Trigonal CsAgSiF6 from first principles

CsAgSiF6 was built from RbAgSiF6 (P312) by replacing Rb by Cs.

Our DFT code relaxed the cell in r2SCAN, with our DFT code's soft PAW datasets, plane waves to 500 eV, Gaussian smearing of 0.02 eV. That geometry also served for the hybrid HSE06 (our DFT code). A copy was also relaxed with PBEsol (our DFT code) and the machine-learned potential PET-MAD-S 1.6.

Computing times, on virtual CPUs of a shared AMD EPYC server
Method | k-points | One run
r2SCAN (our DFT code) | 6×6×5 | 45 s on 1 CPU
PBEsol (our DFT code) | 6×6×5 | 27 s on 1 CPU
rSCAN (Quantum ESPRESSO) | 6×6×5 | not given
MVS (VASP) | 6×6×5 | not given
HSE06 (our DFT code) | 3×3×3 | 46 s on 1 CPU
HISS (our DFT code) | 3×3×3 | 52 s on 1 CPU
HSE06+BSE (VASP) | 7×7×6 | not given
PET-MAD-S 1.6 | n/a | under 1 s on 1 CPU
One run is the wall time to compute the 9-atom cell from scratch, at fixed geometry with those k-points, plus any analysis of its bands, orbitals and charges, which differs between methods. The time of a method with +BSE in its name includes its semilocal bands and screening, but not the run whose gap it borrows.

The crystal is trigonal, P312 (No. 149), with a = 5.806 Å, c = 5.871 Å. Its sites are F 6l (0.6624, 0.0923, 0.333); Si 1f (2/3, 1/3, 1/2); Cs 1a (0, 0, 0); Ag 1d (1/3, 2/3, 1/2). Cs has 6 F at 3.00 Å; Si has 6 F at 1.70 Å; Ag has 6 F at 2.45 Å.

Band gap (eV): r2SCAN gives 3.93, HSE06 gives 5.44, PBEsol gives 3.34
Formation energy (eV/atom): r2SCAN gives −2.922, PBEsol gives −2.694, PET-MAD-S 1.6 gives −2.939
Volume per atom (Å³): r2SCAN gives 19.04, PBEsol gives 18.91, PET-MAD-S 1.6 gives 18.93
Bulk modulus (GPa): PBEsol gives 25, PET-MAD-S 1.6 gives 29
Harmonic-mean electron mass (m_e): r2SCAN gives 0.681, PBEsol gives 0.666
Long-wavelength refractive index: r2SCAN gives 1.40, PBEsol gives 1.43
Shear modulus (GPa): PBEsol gives 7, PET-MAD-S 1.6 gives 7
Debye temperature from elasticity (K): PBEsol gives 172, PET-MAD-S 1.6 gives 175

In r2SCAN the gap is direct; the valence edge is mainly Ag d. Excitons were added by the Bethe-Salpeter equation (HSE06+BSE, in VASP), on PBEsol bands moved rigidly to the gap of HSE06. In tests, such excitons' binding energies lay up to 35% above those of published calculations. The ions are held still. In a polar crystal their screening weakens the real binding, at times severalfold if it is well under 1 eV. In HSE06+BSE, the lowest direct exciton's binding energy is 3.17 eV. The binding energy counts from the smallest direct gap, and that exciton is dark or weak.

At 0 K, r2SCAN finds a vibration that is very soft or unstable.